Relaxed structures: W3Mo2

In W3Mo2, every Mo atom was replaced by Ti or Nb. Each began in the structure of W3Mo2, and the atoms and the lattice relaxed within its symmetry.

W3Mo2 (I4/mmm), relaxed in r2SCAN (our DFT code):
{"group": "I4/mmm", "cell": {"a": 3.161, "c": 15.805}, "sites": [["Mo", "4e", 0, 0, 0.2997], ["W", "2b", 0, 0, 0.5], ["W", "4e", 0, 0, 0.1005]]}

W3Mo2 (I4/mmm), relaxed in revPBE (SIESTA):
{"group": "I4/mmm", "cell": {"a": 3.189, "c": 15.949}, "sites": [["Mo", "4e", 0, 0, 0.2997], ["W", "2b", 0, 0, 0.5], ["W", "4e", 0, 0, 0.1007]]}

W3Ti2 (I4/mmm), relaxed in revPBE (SIESTA):
{"group": "I4/mmm", "cell": {"a": 3.201, "c": 16.255}, "sites": [["Ti", "4e", 0, 0, 0.3064], ["W", "2b", 0, 0, 0.5], ["W", "4e", 0, 0, 0.0983]]}

W3Nb2 (I4/mmm), relaxed in revPBE (SIESTA):
{"group": "I4/mmm", "cell": {"a": 3.235, "c": 16.299}, "sites": [["Nb", "4e", 0, 0, 0.3025], ["W", "2b", 0, 0, 0.5], ["W", "4e", 0, 0, 0.0973]]}

W3Ti2 (I4/mmm), held on the lattice of W3Mo2, relaxed in PBEsol (our DFT code):
{"group": "I4/mmm", "cell": {"a": 3.144, "c": 15.725}, "sites": [["Ti", "4e", 0, 0, 0.3052], ["W", "2b", 0, 0, 0.5], ["W", "4e", 0, 0, 0.0997]]}

W3Ti2 (I4/mmm), held on the lattice of W3Mo2, relaxed in revPBE (SIESTA):
{"group": "I4/mmm", "cell": {"a": 3.189, "c": 15.949}, "sites": [["Ti", "4e", 0, 0, 0.3052], ["W", "2b", 0, 0, 0.5], ["W", "4e", 0, 0, 0.0993]]}
